Relaxed structures: AlBN2

In AlBN2, every Al atom was replaced by Sc, In or Sb. Each began in the structure of AlBN2, and the atoms and the lattice relaxed within its symmetry.

SbBN2 (P-6m2), held on the lattice of AlBN2, relaxed in rev-vdW-DF2 (VASP):
{"group": "P-6m2", "cell": {"a": 2.88, "c": 6.33}, "sites": [["B", "1b", 0, 0, 0.5], ["N", "1a", 0, 0, 0], ["N", "1d", "1/3", "2/3", 0.5], ["Sb", "1e", "2/3", "1/3", 0]]}
